Magnetic moments of Lu3NiGa10 (Cm)

The starting structure is Materials Project mp-1222569.

Method
VASP relaxed the atoms and the lattice in PBE, with PBE PAW potentials (Ni_pv, Ga_d, Lu_3), a 520 eV cutoff, Gaussian smearing of 0.1 eV and 7×7×7 k-points along the computed cell's own vectors. The spins are collinear and spin–orbit coupling is left out, so no moment has an orbital part. An atom's moment is the part within a sphere round it, so the atoms' moments needn't add up to the cell's.

Computing times, on virtual CPUs of a shared Intel Xeon server
Method | k-points | Work | Runs | Total CPU time
PBE (VASP) | 7×7×7 | 1 cell of 14 atoms, relaxed | 9 | 34 h
A total includes any relaxation, mostly from another method's geometry, and further runs for band edges, spin states, other properties or references, whose cells and meshes can differ.

The PBE formation energy is against the pure elements, each relaxed by the same method, and has no fitted corrections. In a test on known compounds, such values lay typically 0.05 eV per atom from measured enthalpies, and over 0.18 in one case of ten. It doesn't show whether the crystal is stable against other compounds.

Structure
The crystal is monoclinic (Cm). Its 14-atom cell in POSCAR format:
Lu3NiGa10
1.0
0 -4.1691 0
-7.7756 2.0845 -0.0004
-1.8321 2.0845 -7.8816
Ni Ga Lu
1 10 3
Direct
0.3429 0.9831 0.7027
0.1607 0.8791 0.4423
0.8446 0.102 0.5872
0.1478 0.4242 0.8713
0.8561 0.5897 0.1225
0.9992 0.4939 0.5045
0.5012 0.2835 0.719
0.4907 0.6947 0.2868
0.6497 0.0253 0.2741
0.3398 0.7434 0.9362
0.6672 0.2907 0.0436
0.3177 0.2994 0.3359
0.6845 0.6851 0.6838
0.9979 0.0058 0.99

Spin moments in μB, in the same order of atoms:
PBE: 0.00 0.00 0.00 0.00 0.00 0.00 0.00 0.00 0.00 0.00 0.00 0.00 0.00 0.00

Results
Property | Method and value
Net spin moment of the 14-atom cell | PBE gives 0.00 μB
Formation energy | PBE gives −0.439 eV/atom
Volume | PBE gives 18.25 Å³ per atom

In PBE the state given has no atom with a moment of 0.1 μB or more, and no gap or one of under 0.1 eV. Its spins started with sizes of 1.5 μB on Ni. The crystal was first relaxed from a start with parallel spins, and two other patterns of signs were then tried at that geometry. Both ended with much the same moments as the first. An order that wasn't tried may lie lower. The relaxation kept the symmetry of the atoms and their starting spins. Any distortions of under 0.02 Å were then averaged out.